Monoclinic Ca3InMnO6 from first principles

The starting structure is that of Sr3InNiO6 (R-3c), with Ni replaced by Mn, and Sr replaced by Ca.

Method
VASP relaxed the atoms and the lattice in PBE+U, with PBE PAW potentials (O, Ca_pv, Mn_pv, In_d), a 520 eV cutoff, Gaussian smearing of 0.05 eV, U = 3.9 eV on Mn d and 4×4×4 k-points along the computed cell's own vectors. r2SCAN was run once at that geometry, with no U, from the same starting spins. The spins are collinear and spin–orbit coupling is left out, so no moment has an orbital part. An atom's moment is the part within a sphere round it, so the atoms' moments needn't add up to the cell's. In a test, such moments on V to Ni lay typically 0.2 to 0.4 μB from measured ordered moments. In a test, a search of spin orders like the one below ended with antiparallel spins for three in four known antiferromagnets, and with parallel ones for seven in eight ferromagnets.

Computing times, on virtual CPUs of a shared Intel Xeon server
Method | k-points | Work | Runs | Total CPU time
PBE+U (VASP) | 4×4×4 | 1 cell of 22 atoms, relaxed | 14 | 9.5 h
r2SCAN (VASP) | 4×4×4 | 1 cell of 22 atoms, fixed geometry | 1 | 84 min
A total includes any relaxation, mostly from another method's geometry, and further runs for band edges, spin states, other properties or references, whose cells and meshes can differ.

The PBE+U formation energy is against the pure elements, each relaxed by the same method but with no U on Mn. It includes the fitted corrections of Wang et al. (2021) that the Materials Project uses: −0.687 eV for each O and −1.668 eV for each Mn. In a test on known compounds, such values lay typically 0.05 eV per atom from measured enthalpies, and over 0.18 in one case of ten. It doesn't show whether the crystal is stable against other compounds.

Structure
The crystal is monoclinic (C2/c). Its 22-atom cell in POSCAR format:
Ca3InMnO6
1.0
4.6096 2.755 3.6354
-4.7709 2.7545 3.8403
-0.0811 -5.3696 3.6354
O Ca Mn In
12 6 2 2
Direct
0.0543 0.6917 0.9001
0.7078 0.9142 0.0345
0.921 0.0527 0.7104
0.5332 0.4142 0.2091
0.3988 0.1917 0.5556
0.2092 0.5527 0.4222
0.9436 0.3065 0.1003
0.29 0.084 0.9659
0.0769 0.9455 0.29
0.4646 0.584 0.7913
0.599 0.8065 0.4448
0.7887 0.4455 0.5781
0.1113 0.3825 0.7523
0.3884 0.7491 0.1107
0.7468 0.1157 0.3878
0.6094 0.2491 0.8897
0.251 0.8825 0.6126
0.8866 0.6157 0.2481
0.9989 0.9991 0.0002
0.4989 0.4991 0.5002
0.7582 0.7491 0.7409
0.2396 0.2491 0.2595

Spin moments in μB, in the same order of atoms:
PBE+U: 0.06 −0.02 −0.02 −0.02 0.06 −0.02 0.06 −0.02 −0.02 −0.02 0.06 −0.02 0.01 0.00 0.01 0.00 0.01 0.01 3.80 3.80 0.01 0.01
r2SCAN: 0.08 0.00 0.00 0.00 0.08 0.00 0.08 0.00 0.00 0.00 0.08 0.00 0.01 0.00 0.01 0.00 0.01 0.01 3.67 3.67 0.01 0.01

Results
Net spin moment of the 22-atom cell: PBE+U gives 8.00 μB, r2SCAN gives 8.01 μB
Formation energy: PBE+U gives −2.682 eV/atom
Volume: PBE+U gives 12.82 Å³ per atom

In PBE+U the state given has parallel spins, and a gap at the computed k-points. Its spins started with sizes of 5 μB on Mn. The crystal was first relaxed from a start with parallel spins, and one other pattern of signs was then tried at that geometry. The first state was taken further. The other had antiparallel spins that cancel, and lay 12 meV per atom of Mn above it. An order that wasn't tried may lie lower. While the symmetry was kept, the lowest of these states had partly filled d levels and no gap. So it was relaxed again with no symmetry, which lets the d orbitals fill otherwise. That lowered it by 30 meV per atom, and gave the structure and values here. The orders weren't compared again. Any distortions of under 0.02 Å were then averaged out. The crystal started in the space group R-3c and ended in C2/c. That change may belong to this one state at 0 K, and need not be seen in a sample.